Orthorhombic Al6PNAs4 from first principles

This crystal was derived from In3NAs2 (Imm2; itself made from InAs by substitution) by making a 1 + 1 superlattice of N and P (001) planes (on the ordered crystal's own axes), then replacing In by Al.

Structure relaxed by PBEsol in the program VASP. Relaxed separately: the machine-learned potential PET-OMat-S.

Computing times, on virtual CPUs of a shared server
Method | k-points | One run
PBEsol (VASP) | 9×7×3 | 3.3 min on 1 CPU
PET-OMat-S | n/a | under 1 s on 1 CPU
One run is the wall time to compute the 12-atom cell from scratch, at fixed geometry with those k-points, plus any analysis of its bands, orbitals and charges, which differs between methods.

The density of states is a broadened average over interpolated bands, and can be 20% or more from the value at the Fermi level itself. The formation energy's elemental references include orthorhombic P.

Property | Method and value
Formation energy (eV/atom) | PBEsol gives −0.501, PET-OMat-S gives −0.530
Volume per atom (Å³) | PBEsol gives 19.90, PET-OMat-S gives 20.39
Bulk modulus (GPa) | PET-OMat-S gives 77
Density of states within 0.4 eV of E_F (states/eV per atom) | PBEsol gives 0.03

It has no band gap in PBEsol.

At 0 K, PET-OMat-S finds no imaginary vibration in a supercell of 48 atoms.

The crystal is orthorhombic (Pmm2). Its primitive cell in extended XYZ format, in Å:
12
Lattice="-3.8325 0 0 0 0 -5.3436 0 -11.6576 0" pbc="T T T"
P 0 0 -0.034
N -1.916 -5.829 -2.611
As -1.916 -9.564 -2.658
As 0 -4.084 -5.318
As -1.916 -2.094 -2.658
As 0 -7.574 -5.318
Al -1.916 0 -1.372
Al 0 -5.829 -3.571
Al -1.916 -4.28 -1.474
Al 0 -9.688 -4.122
Al -1.916 -7.378 -1.474
Al 0 -1.97 -4.122